Crystal record: LaZr2Ga2 (I4/mmm)

LaZr2Ga2 was modelled from LaSc2Ga2 (I4/mmm) by replacing Sc by Zr.

The geometry is from r2SCAN (our DFT code, 500 eV cutoff) under symmetry constraints. Values from PBEsol (our DFT code) follow a separate relaxation.

Computing times, on virtual CPUs of a shared AMD EPYC server
Method | k-points | One run
r2SCAN (our DFT code) | 8×8×8 | 39 s on 1 CPU
PBEsol (our DFT code) | 8×8×8 | 19 s on 1 CPU
LAK (VASP) | 8×8×8 | not given
MS-PBEl (VASP) | 8×8×8 | not given
HSE06 (our DFT code) | 7×7×7 | 34 s on 4 CPUs
HSEsol (our DFT code) | 7×7×7 | 33 s on 4 CPUs
One run is the wall time to compute the 5-atom cell from scratch, at fixed geometry with those k-points, plus any analysis of its bands, orbitals and charges, which differs between methods.

The plasma energy is the unscreened one, from the bands' slopes on the Fermi surface, which was sampled on a fine grid of its own, and not on the k-mesh. It is not the plasmon's energy, which is shifted by transitions between bands. Among metals that have been measured, Drude fits to optical data mostly come within 10% of such values for simple and noble metals. They are up to about 40% lower for transition metals and their compounds, and lower still for strongly correlated ones. The mean over directions is a root mean square. The product ρλ of resistivity and mean free path follows from the Fermi surface alone, which was sampled on a fine grid of its own, and not on the k-mesh. It assumes one mean free path λ for all electrons, and gives neither ρ nor λ by itself. The smaller it is, the less resistivity a thin film's or wire's surfaces add. As a guide to real films it is rough: among metals that have been measured, fits to resistivity against thickness match it for some, and are larger for most, at times tenfold. The mean over directions is a harmonic one.

The crystal is tetragonal (I4/mmm). Its primitive cell in extended XYZ format, in Å:
5
Lattice="0 -4.3482 0 -4.3482 0 0 2.1741 -2.1741 -6.2826" pbc="T T T"
Zr -2.174 -4.348 -3.141
Zr 0 -2.174 -3.141
Ga -2.174 -2.174 -1.271
Ga 0 -4.348 -5.012
La 0 0 0

Method | Formation energy (eV/atom) | Volume per atom (Å³) | Drude plasma energy (mean over directions), in eV | Resistivity times mean free path, ρλ (mean over directions), in 10⁻¹⁶ Ω m²
r2SCAN | −0.491 | 23.76 | 4.27 | 11.2
PBEsol | −0.447 | 22.82 | 4.30 | 10.5

It has no band gap in r2SCAN, and the states at the Fermi level are mainly Zr d. It has none in HSE06 or HSEsol either.

At 0 K, PBEsol finds an imaginary vibration in a supercell of 135 atoms, which may only come from too few k-points.